Relaxed structures: CsGeBrI2

The amount of Se in CsGeBrI2 was varied, by putting it in place of one I atom (site 1 of 3) in cells of 20 and 10 atoms. In each cell the atoms and the lattice relaxed.

Se substituting for I (site 1 of 3) in CsGeBrI2 (Pmm2), 12.5% Se, relaxed in PBEsol (GPAW):
{"group": "Fmm2", "cell": {"a": 11.131, "b": 16.137, "c": 16.586}, "sites": [["Br", "16e", 0.2343, 0.1194, 0.6227], ["Cs", "4a", 0, 0, 0.2502], ["Cs", "4a", 0, 0, 0.7364], ["Cs", "8c", 0, 0.2406, 0.4971], ["Ge", "8b", 0.25, 0.25, 0.2592], ["Ge", "8d", 0.2209, 0, 0.5231], ["I", "4a", 0, 0, 0.0109], ["I", "8c", 0, 0.2382, 0.2302], ["I", "16e", 0.2376, 0.1249, 0.8695], ["Se", "4a", 0, 0, 0.4902]]}

Se substituting for I (site 1 of 3) in CsGeBrI2 (Pmm2), 25% Se, spin-polarized, relaxed in PBEsol (GPAW):
10
Lattice="5.0166 0 0.1374 0 8.1457 0 -0.2512 0 9.1744" pbc="T T T"
I 2.012 4.073 0.298
Cs 2.005 0 0.569
Ge 4.488 4.073 1.555
I 4.441 1.987 3.27
I 4.441 6.159 3.27
Se 1.87 0 5.481
Cs 1.866 4.073 5.614
Ge 4.362 0 6.146
Br 4.317 1.895 7.803
Br 4.317 6.251 7.803
